Relaxed structures: MgSn3Zn2O6

Biaxial strain was applied to MgSn3Zn2O6 in the (001) plane. Positive strain is tensile. Indices refer to the conventional cell of the ordered crystal (Pm). The atoms and the rest of the lattice relaxed, so that the only stress is the imposed one.

MgSn3Zn2O6 (Pm), -0.5% biaxial strain in the (001) plane, relaxed in PBE+D3(BJ) (VASP):
{"group": "Pm", "cell": {"a": 4.948, "b": 3.318, "c": 11.389, "beta": 92.64}, "sites": [["Mg", "1a", 0.6404, 0, 0.9727], ["O", "1a", 0.2481, 0, 0.9574], ["O", "1a", 0.6399, 0, 0.6084], ["O", "1a", 0.7495, 0, 0.2795], ["O", "1b", 0.132, 0.5, 0.6918], ["O", "1b", 0.3015, 0.5, 0.4006], ["O", "1b", 0.753, 0.5, 0.0527], ["Sn", "1a", 0.0122, 0, 0.4379], ["Sn", "1a", 0.9244, 0, 0.7567], ["Sn", "1b", 0.5092, 0.5, 0.2239], ["Zn", "1b", 0.1444, 0.5, 0.0356], ["Zn", "1b", 0.4451, 0.5, 0.583]]}

MgSn3Zn2O6 (Pm), -1% biaxial strain in the (001) plane, relaxed in PBE+D3(BJ) (VASP):
{"group": "Pm", "cell": {"a": 4.922, "b": 3.301, "c": 11.422, "beta": 92.7}, "sites": [["Mg", "1a", 0.6377, 0, 0.9714], ["O", "1a", 0.2434, 0, 0.9564], ["O", "1a", 0.6443, 0, 0.6078], ["O", "1a", 0.7509, 0, 0.2788], ["O", "1b", 0.1369, 0.5, 0.6937], ["O", "1b", 0.3035, 0.5, 0.4005], ["O", "1b", 0.7491, 0.5, 0.0528], ["Sn", "1a", 0.0117, 0, 0.4377], ["Sn", "1a", 0.9258, 0, 0.7576], ["Sn", "1b", 0.508, 0.5, 0.2235], ["Zn", "1b", 0.1423, 0.5, 0.0367], ["Zn", "1b", 0.4462, 0.5, 0.5829]]}

MgSn3Zn2O6 (Pm), -1.5% biaxial strain in the (001) plane, relaxed in PBE+D3(BJ) (VASP):
{"group": "Pm", "cell": {"a": 4.898, "b": 3.284, "c": 11.476, "beta": 92.64}, "sites": [["Mg", "1a", 0.6368, 0, 0.9706], ["O", "1a", 0.2406, 0, 0.9563], ["O", "1a", 0.6466, 0, 0.6076], ["O", "1a", 0.7535, 0, 0.278], ["O", "1b", 0.1394, 0.5, 0.6948], ["O", "1b", 0.3054, 0.5, 0.4006], ["O", "1b", 0.7465, 0.5, 0.0532], ["Sn", "1a", 0.0108, 0, 0.4374], ["Sn", "1a", 0.9249, 0, 0.7579], ["Sn", "1b", 0.5079, 0.5, 0.2232], ["Zn", "1b", 0.1417, 0.5, 0.0379], ["Zn", "1b", 0.4458, 0.5, 0.5826]]}

MgSn3Zn2O6 (Pm), -1.5% biaxial strain in the (001) plane, other dimensions held, relaxed in PBE+D3(BJ) (VASP):
{"group": "Pm", "cell": {"a": 4.898, "b": 3.284, "c": 11.34, "beta": 92.6}, "sites": [["Mg", "1a", 0.6315, 0, 0.9693], ["O", "1a", 0.2358, 0, 0.9537], ["O", "1a", 0.6539, 0, 0.6062], ["O", "1a", 0.7489, 0, 0.278], ["O", "1b", 0.1466, 0.5, 0.6964], ["O", "1b", 0.3062, 0.5, 0.4007], ["O", "1b", 0.7428, 0.5, 0.0523], ["Sn", "1a", 0.0089, 0, 0.4385], ["Sn", "1a", 0.9321, 0, 0.7602], ["Sn", "1b", 0.5037, 0.5, 0.2234], ["Zn", "1b", 0.138, 0.5, 0.0385], ["Zn", "1b", 0.4516, 0.5, 0.5826]]}
